Hexagonal Fe3PbGe2 from first principles

Fe3PbGe2 was modelled from FeGe (P6/mmm) by replacing 33.3% of the Ge by Pb in an ordered pattern.

Structure relaxed by PBEsol in the program VASP. Also run on that structure: r2SCAN (GPAW) and v2-sregTM (VASP). Relaxed separately: the machine-learned potential PET-OMat-S.

Computing times, on virtual CPUs of a shared Intel Xeon server
Method | k-points | One run
PBEsol (VASP) | 8×8×9 | not given
r2SCAN (GPAW) | 8×8×9 | 3.7 min on 8 CPUs
v2-sregTM (VASP) | 8×8×9 | not given
PET-OMat-S | n/a | under 1 s on 1 CPU
PBEsol+DMFT (w2dynamics) | 12×10×10 | not given
One run is the wall time to compute the 6-atom cell from scratch, at fixed geometry with those k-points, plus any analysis of its bands, orbitals and charges, which differs between methods. DMFT's k-points and times are for primitive cells, which can have fewer atoms, and one run covers its bands and all the iterations of its loop.

v2-sregTM is a simplified and regularised form of Tao and Mo's meta-GGA. The density of states is a broadened average over interpolated bands, and can be 20% or more from the value at the Fermi level itself. The spins were started parallel, and another order may lie lower.

Hexagonal, P6/mmm (No. 191), with a = 5.188 Å, c = 3.856 Å
Fe 3f (0, 1/2, 0)
Pb 1a (0, 0, 0)
Ge 2d (1/3, 2/3, 1/2)

Formation energy (eV/atom): PBEsol gives −0.014, PET-OMat-S gives 0.044
Spin moment per atom (μB): PBEsol gives 0.59, r2SCAN gives 1.05, v2-sregTM gives 0.87
Volume per atom (Å³): PBEsol gives 14.98, PET-OMat-S gives 15.85
Bulk modulus (GPa): PET-OMat-S gives 111
Density of states within 0.4 eV of E_F (states/eV per atom): PBEsol gives 1.07, r2SCAN gives 0.58, v2-sregTM gives 0.81

It has no band gap in PBEsol, and the states at the Fermi level are mainly Fe d. The hybrid HSE06 in the program VASP has no result, as it failed a test of convergence. Dynamical mean-field theory (PBEsol+DMFT in w2dynamics; U = 6.6 eV and J = 0.82 eV on Fe d) describes the paramagnet at 600 K. Such results depend on U and J. The paramagnet is a metal whose quasiparticles are damped, so its mass enhancement is rough. It has a mass enhancement of 2.6 and unscreened d moments of up to 1.0 μB.

At 0 K, PET-OMat-S finds no imaginary vibration in a supercell of 48 atoms.